Relaxed structures: Hf2Pt3S7Se3

Sheets with different numbers of layers were taken from layered Hf2Pt3S7Se3, stacked as in the bulk. Each sheet stands free in vacuum, and its atoms and in-plane lattice relaxed.

Hf2Pt3S7Se3 (Cm), relaxed in rVV10:
{"group": "Cm", "cell": {"a": 22.727, "b": 3.672, "c": 8.15, "beta": 104.52}, "sites": [["Hf", "2a", 0.1086, 0.5, 0.8046], ["Hf", "2a", 0.4924, 0.5, 0.993], ["Pt", "2a", 0.2044, 0, 0.6133], ["Pt", "2a", 0.2983, 0.5, 0.3959], ["Pt", "2a", 0.3944, 0, 0.185], ["S", "2a", 0.0938, 0, 0.5833], ["S", "2a", 0.193, 0.5, 0.4103], ["S", "2a", 0.2216, 0.5, 0.8221], ["S", "2a", 0.2875, 0, 0.1911], ["S", "2a", 0.3095, 0, 0.6006], ["S", "2a", 0.3797, 0.5, 0.9769], ["S", "2a", 0.4035, 0.5, 0.3861], ["Se", "2a", 0.0116, 0.5, 0.2384], ["Se", "2a", 0.1192, 0, 0.0517], ["Se", "2a", 0.4824, 0, 0.7477]]}

A sheet of Hf2Pt3S7Se3 (Cm), 1 layer, relaxed in r2SCAN+D3(BJ):
15
Lattice="15.364 -0.0054 0 -0.4234 3.5874 0 0 0 16.329" pbc="T T F"
Se 14.21 1.677 6.583
S 10.789 3.092 6.625
S 2.214 0.261 6.861
S 8.084 0.954 6.863
S 4.851 2.391 6.918
Pt 6.072 0.717 8.128
Hf 11.979 1.414 8.074
Pt 8.856 2.864 8.099
Hf 0.095 0.011 8.216
Pt 2.864 2.157 8.204
S 6.862 2.629 9.339
S 4.081 0.482 9.41
S 9.891 1.167 9.47
Se 12.819 3.332 9.722
Se 0.918 1.927 9.842

A sheet of Hf2Pt3S7Se3 (Cm), 1 layer, relaxed in rVV10:
15
Lattice="15.5852 -0.0064 0 -0.4297 3.6408 0 0 0 16.329" pbc="T T F"
Se 14.412 1.701 6.556
S 10.966 3.14 6.608
S 2.223 0.262 6.836
S 8.207 0.969 6.841
S 4.917 2.426 6.891
Pt 6.159 0.727 8.126
Hf 12.155 1.435 8.073
Pt 8.996 2.908 8.102
Hf 0.09 0.011 8.213
Pt 2.892 2.187 8.2
S 4.134 0.488 9.429
S 6.966 2.668 9.362
S 10.055 1.187 9.496
Se 13.006 3.381 9.749
Se 0.909 1.953 9.871

A sheet of Hf2Pt3S7Se3 (Cm), 2 layers, relaxed in r2SCAN+D3(BJ):
30
Lattice="15.3895 -0.0016 0 -0.4232 3.5859 0 0 0 22.0948" pbc="T T F"
Se 13.989 1.651 6.44
S 10.566 3.065 6.6
S 2.082 0.246 6.795
S 7.897 0.932 6.951
S 4.725 2.376 6.987
Hf 11.801 1.393 8.014
Hf 14.865 3.572 8.037
Pt 5.904 0.697 8.228
Pt 2.686 2.135 8.178
Pt 8.692 2.844 8.157
S 3.854 0.455 9.429
S 6.711 2.61 9.439
S 9.779 1.154 9.492
Se 12.687 3.315 9.627
Se 0.657 1.895 9.685
Se 4.623 2.364 12.452
S 1.728 0.204 12.557
S 7.965 0.94 12.601
S 13.954 1.647 12.604
S 10.637 3.073 12.58
Pt 11.879 1.402 13.786
Pt 8.666 2.841 13.908
Pt 14.676 3.55 13.883
Hf 5.921 0.699 14.049
Hf 2.438 2.106 14.03
S 12.632 3.309 15.024
S 9.908 1.169 15.082
S 0.269 1.85 15.297
Se 3.743 0.442 15.642
Se 6.789 2.619 15.639

A sheet of Hf2Pt3S7Se3 (Cm), 2 layers, relaxed in rVV10:
30
Lattice="15.6371 -0.0012 0 -0.4299 3.6428 0 0 0 22.0948" pbc="T T F"
Se 14.22 1.678 6.429
S 10.765 3.117 6.633
S 2.129 0.251 6.795
S 8.047 0.95 7.002
S 4.83 2.417 7.023
Hf 12.017 1.418 8.048
Hf 15.131 3.633 8.032
Pt 2.738 2.17 8.215
Pt 8.865 2.893 8.227
Pt 6.02 0.71 8.297
S 3.918 0.462 9.499
S 6.844 2.654 9.535
S 9.995 1.18 9.572
Se 0.651 1.924 9.724
Se 12.925 3.372 9.68
Se 4.662 2.397 12.399
S 1.772 0.209 12.535
S 8.033 0.948 12.518
S 14.177 1.673 12.532
S 10.786 3.12 12.478
Pt 12.048 1.422 13.713
Pt 8.77 2.882 13.835
Pt 14.904 3.606 13.846
Hf 5.991 0.707 14.009
Hf 2.455 2.137 14.036
S 10.042 1.185 15.026
S 12.808 3.358 14.982
S 0.259 1.877 15.297
Se 6.871 2.658 15.62
Se 3.799 0.448 15.656
